Relaxed structures: Sr3Zn

In Sr3Zn, every Zn atom was replaced by Al or In. Each began in the structure of Sr3Zn, and the atoms and the lattice relaxed within its symmetry.

Sr3Zn (P4/mmm), relaxed in r2SCAN+rVV10 (VASP):
{"group": "P4/mmm", "cell": {"a": 3.977, "c": 10.421}, "sites": [["Sr", "1a", 0, 0, 0], ["Sr", "2h", 0.5, 0.5, 0.3224], ["Zn", "1b", 0, 0, 0.5]]}

Sr3Zn (P4/mmm), relaxed in vdW-DF2 (SIESTA):
{"group": "P4/mmm", "cell": {"a": 3.935, "c": 10.215}, "sites": [["Sr", "1a", 0, 0, 0], ["Sr", "2h", 0.5, 0.5, 0.3138], ["Zn", "1b", 0, 0, 0.5]]}

Sr3Al (P4/mmm), relaxed in PBEsol (our DFT code):
{"group": "P4/mmm", "cell": {"a": 3.979, "c": 10.214}, "sites": [["Al", "1b", 0, 0, 0.5], ["Sr", "1a", 0, 0, 0], ["Sr", "2h", 0.5, 0.5, 0.3166]]}

Sr3Al (P4/mmm), relaxed in r2SCAN+rVV10 (VASP):
{"group": "P4/mmm", "cell": {"a": 4.03, "c": 10.501}, "sites": [["Al", "1b", 0, 0, 0.5], ["Sr", "1a", 0, 0, 0], ["Sr", "2h", 0.5, 0.5, 0.3191]]}

Sr3Al (P4/mmm), relaxed in vdW-DF2 (SIESTA):
{"group": "P4/mmm", "cell": {"a": 4.052, "c": 10.318}, "sites": [["Al", "1b", 0, 0, 0.5], ["Sr", "1a", 0, 0, 0], ["Sr", "2h", 0.5, 0.5, 0.3075]]}

Sr3In (P4/mmm), relaxed in PBEsol (our DFT code):
{"group": "P4/mmm", "cell": {"a": 4.066, "c": 10.208}, "sites": [["In", "1b", 0, 0, 0.5], ["Sr", "1a", 0, 0, 0], ["Sr", "2h", 0.5, 0.5, 0.3111]]}

Sr3In (P4/mmm), relaxed in r2SCAN+rVV10 (VASP):
{"group": "P4/mmm", "cell": {"a": 4.099, "c": 10.511}, "sites": [["In", "1b", 0, 0, 0.5], ["Sr", "1a", 0, 0, 0], ["Sr", "2h", 0.5, 0.5, 0.3141]]}

Sr3In (P4/mmm), relaxed in vdW-DF2 (SIESTA):
{"group": "P4/mmm", "cell": {"a": 4.184, "c": 10.079}, "sites": [["In", "1b", 0, 0, 0.5], ["Sr", "1a", 0, 0, 0], ["Sr", "2h", 0.5, 0.5, 0.2983]]}
